Relaxed structures: SnSb

In SnSb, every Sb atom was replaced by Mg, P, As or Bi. Each began in the structure of SnSb, and the atoms and the lattice relaxed within its symmetry.

SnSb (Fm-3m), relaxed in optB86b-vdW (VASP):
{"group": "Fm-3m", "cell": {"a": 6.153}, "sites": [["Sb", "4b", 0, 0, 0.5], ["Sn", "4a", 0, 0, 0]]}

SnSb (Fm-3m), relaxed in LDA (SIESTA):
{"group": "Fm-3m", "cell": {"a": 6.074}, "sites": [["Sb", "4b", 0, 0, 0.5], ["Sn", "4a", 0, 0, 0]]}

SnMg (Fm-3m), unstable to distortion according to a learned potential, relaxed in r2SCAN (VASP):
{"group": "Fm-3m", "cell": {"a": 5.933}, "sites": [["Mg", "4b", 0, 0, 0.5], ["Sn", "4a", 0, 0, 0]]}

SnMg (Fm-3m), unstable to distortion according to a learned potential, relaxed in PBEsol (GPAW):
{"group": "Fm-3m", "cell": {"a": 5.897}, "sites": [["Mg", "4b", 0, 0, 0.5], ["Sn", "4a", 0, 0, 0]]}

SnMg (Fm-3m), unstable to distortion according to a learned potential, relaxed in optB86b-vdW (VASP):
{"group": "Fm-3m", "cell": {"a": 5.951}, "sites": [["Mg", "4b", 0, 0, 0.5], ["Sn", "4a", 0, 0, 0]]}

SnMg (Fm-3m), unstable to distortion according to a learned potential, relaxed in SCAN (GPAW):
{"group": "Fm-3m", "cell": {"a": 5.909}, "sites": [["Mg", "4b", 0, 0, 0.5], ["Sn", "4a", 0, 0, 0]]}

SnMg (Fm-3m), unstable to distortion according to a learned potential, relaxed in LDA (SIESTA):
{"group": "Fm-3m", "cell": {"a": 5.879}, "sites": [["Mg", "4b", 0, 0, 0.5], ["Sn", "4a", 0, 0, 0]]}

SnP (Fm-3m), relaxed in optB86b-vdW (VASP):
{"group": "Fm-3m", "cell": {"a": 5.572}, "sites": [["P", "4b", 0, 0, 0.5], ["Sn", "4a", 0, 0, 0]]}

SnP (Fm-3m), relaxed in LDA (SIESTA):
{"group": "Fm-3m", "cell": {"a": 5.507}, "sites": [["P", "4b", 0, 0, 0.5], ["Sn", "4a", 0, 0, 0]]}

SnAs (Fm-3m), relaxed in optB86b-vdW (VASP):
{"group": "Fm-3m", "cell": {"a": 5.773}, "sites": [["As", "4b", 0, 0, 0.5], ["Sn", "4a", 0, 0, 0]]}

SnAs (Fm-3m), relaxed in SCAN (GPAW):
{"group": "Fm-3m", "cell": {"a": 5.742}, "sites": [["As", "4b", 0, 0, 0.5], ["Sn", "4a", 0, 0, 0]]}

SnAs (Fm-3m), relaxed in LDA (SIESTA):
{"group": "Fm-3m", "cell": {"a": 5.713}, "sites": [["As", "4b", 0, 0, 0.5], ["Sn", "4a", 0, 0, 0]]}

SnBi (Fm-3m), unstable to distortion according to a learned potential, relaxed in r2SCAN (VASP):
{"group": "Fm-3m", "cell": {"a": 6.314}, "sites": [["Bi", "4b", 0, 0, 0.5], ["Sn", "4a", 0, 0, 0]]}

SnBi (Fm-3m), unstable to distortion according to a learned potential, relaxed in PBEsol (GPAW):
{"group": "Fm-3m", "cell": {"a": 6.25}, "sites": [["Bi", "4b", 0, 0, 0.5], ["Sn", "4a", 0, 0, 0]]}

SnBi (Fm-3m), unstable to distortion according to a learned potential, relaxed in optB86b-vdW (VASP):
{"group": "Fm-3m", "cell": {"a": 6.316}, "sites": [["Bi", "4b", 0, 0, 0.5], ["Sn", "4a", 0, 0, 0]]}

SnBi (Fm-3m), unstable to distortion according to a learned potential, relaxed in SCAN (GPAW):
{"group": "Fm-3m", "cell": {"a": 6.28}, "sites": [["Bi", "4b", 0, 0, 0.5], ["Sn", "4a", 0, 0, 0]]}

SnBi (Fm-3m), unstable to distortion according to a learned potential, relaxed in LDA (SIESTA):
{"group": "Fm-3m", "cell": {"a": 6.231}, "sites": [["Bi", "4b", 0, 0, 0.5], ["Sn", "4a", 0, 0, 0]]}

SnAs (Fm-3m), held on the lattice of SnSb, relaxed in r2SCAN (VASP):
{"group": "Fm-3m", "cell": {"a": 6.141}, "sites": [["As", "4b", 0, 0, 0.5], ["Sn", "4a", 0, 0, 0]]}

SnAs (Fm-3m), held on the lattice of SnSb, relaxed in PBEsol (GPAW):
{"group": "Fm-3m", "cell": {"a": 6.077}, "sites": [["As", "4b", 0, 0, 0.5], ["Sn", "4a", 0, 0, 0]]}

SnAs (Fm-3m), held on the lattice of SnSb, relaxed in optB86b-vdW (VASP):
{"group": "Fm-3m", "cell": {"a": 6.153}, "sites": [["As", "4b", 0, 0, 0.5], ["Sn", "4a", 0, 0, 0]]}

SnAs (Fm-3m), held on the lattice of SnSb, relaxed in SCAN (GPAW):
{"group": "Fm-3m", "cell": {"a": 6.111}, "sites": [["As", "4b", 0, 0, 0.5], ["Sn", "4a", 0, 0, 0]]}

SnAs (Fm-3m), held on the lattice of SnSb, relaxed in LDA (SIESTA):
{"group": "Fm-3m", "cell": {"a": 6.075}, "sites": [["As", "4b", 0, 0, 0.5], ["Sn", "4a", 0, 0, 0]]}
